Relaxed structures: InGaZnO4

In InGaZnO4, one In atom in 4 was replaced by Mg or Sn. All runs used one cell of 28 atoms, in which the atoms and the lattice relaxed.

InGaZnO4 (Cmcm), relaxed in r2SCAN+D3(BJ)-ATM:
{"group": "Cmcm", "cell": {"a": 5.781, "b": 8.949, "c": 6.408}, "sites": [["Ga", "4c", 0, 0.3464, 0.75], ["In", "4a", 0, 0, 0], ["O", "8f", 0, 0.2366, 0.5119], ["O", "8g", 0.239, 0.4915, 0.75], ["Zn", "4c", 0, 0.3382, 0.25]]}

Mg substituting for In in InGaZnO4 (Cmcm), 1 in 4, spin-polarized, relaxed in r2SCAN:
{"group": "C2/m", "cell": {"a": 15.613, "b": 5.699, "c": 9.02, "beta": 125.27}, "sites": [["Ga", "4i", 0.124, 0, 0.4746], ["Ga", "4i", 0.1243, 0.5, 0.9708], ["In", "2a", 0, 0, 0], ["In", "4i", 0.2456, 0.5, 0.7453], ["Mg", "2d", 0, 0.5, 0.5], ["O", "4i", 0.0055, 0, 0.2415], ["O", "4i", 0.0061, 0.5, 0.7394], ["O", "4i", 0.2433, 0, 0.4814], ["O", "4i", 0.2451, 0.5, 0.9833], ["O", "8j", 0.1214, 0.2427, 0.6128], ["O", "8j", 0.1258, 0.2604, 0.1177], ["Zn", "4i", 0.1241, 0.5, 0.2868], ["Zn", "4i", 0.1242, 0, 0.7805]]}

Mg substituting for In in InGaZnO4 (Cmcm), 1 in 4, spin-polarized, relaxed in PBEsol:
{"group": "C2/m", "cell": {"a": 15.628, "b": 5.682, "c": 9.036, "beta": 125.32}, "sites": [["Ga", "4i", 0.124, 0.5, 0.9693], ["Ga", "4i", 0.1242, 0, 0.474], ["In", "2a", 0, 0, 0], ["In", "4i", 0.2457, 0.5, 0.7455], ["Mg", "2d", 0, 0.5, 0.5], ["O", "4i", 0.005, 0, 0.2409], ["O", "4i", 0.0057, 0.5, 0.7381], ["O", "4i", 0.2443, 0, 0.4823], ["O", "4i", 0.2458, 0.5, 0.9838], ["O", "8j", 0.1213, 0.2425, 0.6132], ["O", "8j", 0.1259, 0.2605, 0.1183], ["Zn", "4i", 0.1233, 0.5, 0.2856], ["Zn", "4i", 0.1241, 0, 0.7802]]}

Mg substituting for In in InGaZnO4 (Cmcm), 1 in 4, spin-polarized, relaxed in r2SCAN+D3(BJ)-ATM:
{"group": "C2/m", "cell": {"a": 15.587, "b": 5.682, "c": 9.005, "beta": 125.27}, "sites": [["Ga", "4i", 0.1237, 0, 0.4744], ["Ga", "4i", 0.1243, 0.5, 0.9704], ["In", "2a", 0, 0, 0], ["In", "4i", 0.2455, 0.5, 0.7453], ["Mg", "2d", 0, 0.5, 0.5], ["O", "4i", 0.0052, 0, 0.2412], ["O", "4i", 0.0059, 0.5, 0.739], ["O", "4i", 0.2431, 0, 0.4812], ["O", "4i", 0.245, 0.5, 0.9829], ["O", "8j", 0.1212, 0.2428, 0.6126], ["O", "8j", 0.1258, 0.2604, 0.1178], ["Zn", "4i", 0.1242, 0.5, 0.2869], ["Zn", "4i", 0.1245, 0, 0.781]]}

Sn substituting for In in InGaZnO4 (Cmcm), 1 in 4, relaxed in r2SCAN:
{"group": "C2/m", "cell": {"a": 15.691, "b": 5.81, "c": 8.972, "beta": 124.79}, "sites": [["Ga", "4i", 0.1231, 0, 0.469], ["Ga", "4i", 0.1245, 0.5, 0.9703], ["In", "2a", 0, 0, 0], ["In", "4i", 0.2483, 0, 0.2489], ["O", "4i", 0.0047, 0, 0.2414], ["O", "4i", 0.0054, 0.5, 0.7368], ["O", "4i", 0.2428, 0, 0.4806], ["O", "4i", 0.2436, 0.5, 0.9799], ["O", "8j", 0.1205, 0.2443, 0.6117], ["O", "8j", 0.1244, 0.2622, 0.1156], ["Sn", "2d", 0, 0.5, 0.5], ["Zn", "4i", 0.126, 0, 0.7887], ["Zn", "4i", 0.1261, 0.5, 0.2872]]}

Sn substituting for In in InGaZnO4 (Cmcm), 1 in 4, relaxed in PBEsol:
{"group": "C2/m", "cell": {"a": 15.704, "b": 5.799, "c": 8.988, "beta": 124.83}, "sites": [["Ga", "4i", 0.1232, 0, 0.4681], ["Ga", "4i", 0.1247, 0.5, 0.9698], ["In", "2a", 0, 0, 0], ["In", "4i", 0.2483, 0, 0.2487], ["O", "4i", 0.0042, 0, 0.2405], ["O", "4i", 0.0048, 0.5, 0.7365], ["O", "4i", 0.2434, 0, 0.4806], ["O", "4i", 0.2442, 0.5, 0.9803], ["O", "8j", 0.1209, 0.2435, 0.6128], ["O", "8j", 0.1245, 0.2623, 0.1163], ["Sn", "2d", 0, 0.5, 0.5], ["Zn", "4i", 0.1259, 0, 0.7883], ["Zn", "4i", 0.1262, 0.5, 0.2872]]}

Sn substituting for In in InGaZnO4 (Cmcm), 1 in 4, relaxed in r2SCAN+D3(BJ)-ATM:
{"group": "C2/m", "cell": {"a": 15.668, "b": 5.792, "c": 8.959, "beta": 124.78}, "sites": [["Ga", "4i", 0.1231, 0, 0.4689], ["Ga", "4i", 0.1245, 0.5, 0.9701], ["In", "2a", 0, 0, 0], ["In", "4i", 0.2483, 0, 0.2489], ["O", "4i", 0.0047, 0, 0.2413], ["O", "4i", 0.0053, 0.5, 0.7365], ["O", "4i", 0.2428, 0, 0.4806], ["O", "4i", 0.2436, 0.5, 0.9797], ["O", "8j", 0.1205, 0.2443, 0.6118], ["O", "8j", 0.1244, 0.2621, 0.1157], ["Sn", "2d", 0, 0.5, 0.5], ["Zn", "4i", 0.126, 0, 0.7889], ["Zn", "4i", 0.1261, 0.5, 0.2872]]}
